LuNiP (P63/mmc)

The starting structure is Materials Project mp-1103289.

VASP relaxed the atoms and the lattice in PBE, with PBE PAW potentials (P, Ni_pv, Lu_3), a 520 eV cutoff, Gaussian smearing of 0.1 eV and 8×8×2 k-points along the computed cell's own vectors. The spins are collinear and spin–orbit coupling is left out, so no moment has an orbital part. An atom's moment is the part within a sphere round it, so the atoms' moments needn't add up to the cell's.

Computing times, on virtual CPUs of a shared Intel Xeon server
Method | k-points | Work | Runs | Total CPU time
PBE (VASP) | 8×8×2 | 1 cell of 12 atoms, relaxed | 8 | 4.9 h
A total includes any relaxation, mostly from another method's geometry, and further runs for band edges, spin states, other properties or references, whose cells and meshes can differ.

The PBE formation energy is against the pure elements, each relaxed by the same method, and has no fitted corrections. In a test on known compounds, such values lay typically 0.05 eV per atom from measured enthalpies, and over 0.18 in one case of ten. It doesn't show whether the crystal is stable against other compounds.

Net spin moment of the 12-atom cell: PBE gives 0.00 μB
Formation energy: PBE gives −1.219 eV/atom
Volume: PBE gives 16.03 Å³ per atom

In PBE the state given has no atom with a moment of 0.1 μB or more, and no gap or one of under 0.1 eV. Its spins started with sizes of 1.5 μB on Ni. The crystal was first relaxed from a start with parallel spins, and two other patterns of signs were then tried at that geometry. Both ended with much the same moments as the first. An order that wasn't tried may lie lower. The relaxation kept the symmetry of the atoms and their starting spins. Any distortions of under 0.02 Å were then averaged out.

The crystal is hexagonal, P63/mmc (No. 194), with a = 3.860 Å, c = 14.912 Å. These and the sites are of the conventional cell, and the computed one has 12 atoms.

Element | Site | Position | Spin moment in PBE (μB)
P | 4f | 2/3, 1/3, 0.1216 | 0.00
Ni | 4f | 1/3, 2/3, 0.1307 | 0.00
Lu | 2a | 0, 0, 0 | 0.00
Lu | 2b | 0, 0, 1/4 | 0.00